Relaxed structures: Ba2Ag4Ga3Al

In Ba2Ag4Ga3Al, one Ag atom in 12 (site 1 of 3) was replaced by Cu, Cd or In. All runs used one cell of 30 atoms, in which the atoms and the lattice relaxed.

Ba2Ag4Ga3Al (C222), relaxed in PBEsol:
{"group": "C222", "cell": {"a": 6.447, "b": 6.457, "c": 10.843}, "sites": [["Ag", "2a", 0, 0, 0], ["Ag", "2b", 0, 0.5, 0], ["Ag", "4k", 0.25, 0.25, 0.6282], ["Al", "2d", 0, 0, 0.5], ["Ba", "4k", 0.25, 0.25, 0.2493], ["Ga", "2c", 0, 0.5, 0.5], ["Ga", "4k", 0.25, 0.25, 0.8764]]}

Cu substituting for Ag (site 1 of 3) in Ba2Ag4Ga3Al (C222), 1 in 12, relaxed in PBEsol:
{"group": "C222", "cell": {"a": 6.352, "b": 19.539, "c": 10.794}, "sites": [["Ag", "2b", 0, 0.5, 0], ["Ag", "4g", 0, 0.1584, 0], ["Ag", "4g", 0, 0.345, 0], ["Ag", "4k", 0.25, 0.25, 0.3544], ["Ag", "8l", 0.2484, 0.0871, 0.6216], ["Al", "2d", 0, 0, 0.5], ["Al", "4h", 0, 0.3243, 0.5], ["Ba", "4k", 0.25, 0.25, 0.7656], ["Ba", "8l", 0.2455, 0.4158, 0.2545], ["Cu", "2a", 0, 0, 0], ["Ga", "2c", 0, 0.5, 0.5], ["Ga", "4h", 0, 0.1749, 0.5], ["Ga", "4k", 0.25, 0.25, 0.1054], ["Ga", "8l", 0.2336, 0.0737, 0.873]]}

Cu substituting for Ag (site 1 of 3) in Ba2Ag4Ga3Al (C222), 1 in 12, relaxed in HSE06 (doubtful: the cells may differ in a second way, such as a distortion that only some of them made, so their differences needn't come from the stated change):
{"group": "C222", "cell": {"a": 6.426, "b": 19.986, "c": 11.067}, "sites": [["Ag", "2b", 0, 0.5, 0], ["Ag", "4g", 0, 0.1571, 0], ["Ag", "4g", 0, 0.3458, 0], ["Ag", "4k", 0.25, 0.25, 0.3486], ["Ag", "8l", 0.2478, 0.0888, 0.6166], ["Al", "2d", 0, 0, 0.5], ["Al", "4h", 0, 0.3207, 0.5], ["Ba", "4k", 0.25, 0.25, 0.7679], ["Ba", "8l", 0.2455, 0.4161, 0.2565], ["Cu", "2a", 0, 0, 0], ["Ga", "2c", 0, 0.5, 0.5], ["Ga", "4h", 0, 0.1786, 0.5], ["Ga", "4k", 0.25, 0.25, 0.1002], ["Ga", "8l", 0.2345, 0.0725, 0.8752]]}

Cd substituting for Ag (site 1 of 3) in Ba2Ag4Ga3Al (C222), 1 in 12, relaxed in PBEsol:
{"group": "C222", "cell": {"a": 6.387, "b": 19.547, "c": 10.895}, "sites": [["Ag", "2b", 0, 0.5, 0], ["Ag", "4g", 0, 0.1578, 0], ["Ag", "4g", 0, 0.342, 0], ["Ag", "4k", 0.25, 0.25, 0.3551], ["Ag", "8l", 0.2487, 0.4123, 0.6173], ["Al", "2d", 0, 0, 0.5], ["Al", "4h", 0, 0.3236, 0.5], ["Ba", "4k", 0.25, 0.25, 0.7645], ["Ba", "8l", 0.2475, 0.0846, 0.2568], ["Cd", "2a", 0, 0, 0], ["Ga", "2c", 0, 0.5, 0.5], ["Ga", "4h", 0, 0.1756, 0.5], ["Ga", "4k", 0.25, 0.25, 0.1074], ["Ga", "8l", 0.242, 0.4198, 0.8626]]}

Cd substituting for Ag (site 1 of 3) in Ba2Ag4Ga3Al (C222), 1 in 12, relaxed in HSE06 (doubtful: the cells may differ in a second way, such as a distortion that only some of them made, so their differences needn't come from the stated change):
{"group": "C222", "cell": {"a": 6.462, "b": 20.055, "c": 11.111}, "sites": [["Ag", "2b", 0, 0.5, 0], ["Ag", "4g", 0, 0.1559, 0], ["Ag", "4g", 0, 0.3438, 0], ["Ag", "4k", 0.25, 0.25, 0.3492], ["Ag", "8l", 0.2484, 0.4105, 0.6129], ["Al", "2d", 0, 0, 0.5], ["Al", "4h", 0, 0.3198, 0.5], ["Ba", "4k", 0.25, 0.25, 0.7677], ["Ba", "8l", 0.2468, 0.0845, 0.2589], ["Cd", "2a", 0, 0, 0], ["Ga", "2c", 0, 0.5, 0.5], ["Ga", "4h", 0, 0.1794, 0.5], ["Ga", "4k", 0.25, 0.25, 0.101], ["Ga", "8l", 0.2413, 0.4215, 0.8628]]}

In substituting for Ag (site 1 of 3) in Ba2Ag4Ga3Al (C222), 1 in 12, relaxed in PBEsol:
{"group": "C222", "cell": {"a": 6.39, "b": 19.598, "c": 10.892}, "sites": [["Ag", "2b", 0, 0.5, 0], ["Ag", "4g", 0, 0.1583, 0], ["Ag", "4g", 0, 0.3424, 0], ["Ag", "4k", 0.25, 0.25, 0.3539], ["Ag", "8l", 0.2486, 0.4119, 0.6156], ["Al", "2d", 0, 0, 0.5], ["Al", "4h", 0, 0.3225, 0.5], ["Ba", "4k", 0.25, 0.25, 0.7651], ["Ba", "8l", 0.2471, 0.0846, 0.2575], ["Ga", "2c", 0, 0.5, 0.5], ["Ga", "4h", 0, 0.1765, 0.5], ["Ga", "4k", 0.25, 0.25, 0.1068], ["Ga", "8l", 0.2396, 0.4194, 0.8603], ["In", "2a", 0, 0, 0]]}

In substituting for Ag (site 1 of 3) in Ba2Ag4Ga3Al (C222), 1 in 12, relaxed in HISS (doubtful: the cells may differ in a second way, such as a distortion that only some of them made, so their differences needn't come from the stated change):
{"group": "C222", "cell": {"a": 6.447, "b": 20.109, "c": 11.079}, "sites": [["Ag", "2b", 0, 0.5, 0], ["Ag", "4g", 0, 0.1557, 0], ["Ag", "4g", 0, 0.3448, 0], ["Ag", "4k", 0.25, 0.25, 0.3459], ["Ag", "8l", 0.2485, 0.4098, 0.6115], ["Al", "2d", 0, 0, 0.5], ["Al", "4h", 0, 0.318, 0.5], ["Ba", "4k", 0.25, 0.25, 0.7692], ["Ba", "8l", 0.2469, 0.0846, 0.2593], ["Ga", "2c", 0, 0.5, 0.5], ["Ga", "4h", 0, 0.1807, 0.5], ["Ga", "4k", 0.25, 0.25, 0.0987], ["Ga", "8l", 0.2394, 0.4222, 0.8608], ["In", "2a", 0, 0, 0]]}

In substituting for Ag (site 1 of 3) in Ba2Ag4Ga3Al (C222), 1 in 12, relaxed in HSE06 (doubtful: the cells may differ in a second way, such as a distortion that only some of them made, so their differences needn't come from the stated change):
{"group": "C222", "cell": {"a": 6.47, "b": 20.086, "c": 11.088}, "sites": [["Ag", "2b", 0, 0.5, 0], ["Ag", "4g", 0, 0.1565, 0], ["Ag", "4g", 0, 0.3439, 0], ["Ag", "4k", 0.25, 0.25, 0.3485], ["Ag", "8l", 0.2486, 0.4104, 0.6122], ["Al", "2d", 0, 0, 0.5], ["Al", "4h", 0, 0.3193, 0.5], ["Ba", "4k", 0.25, 0.25, 0.7679], ["Ba", "8l", 0.2468, 0.0845, 0.259], ["Ga", "2c", 0, 0.5, 0.5], ["Ga", "4h", 0, 0.1798, 0.5], ["Ga", "4k", 0.25, 0.25, 0.1012], ["Ga", "8l", 0.239, 0.4213, 0.8608], ["In", "2a", 0, 0, 0]]}
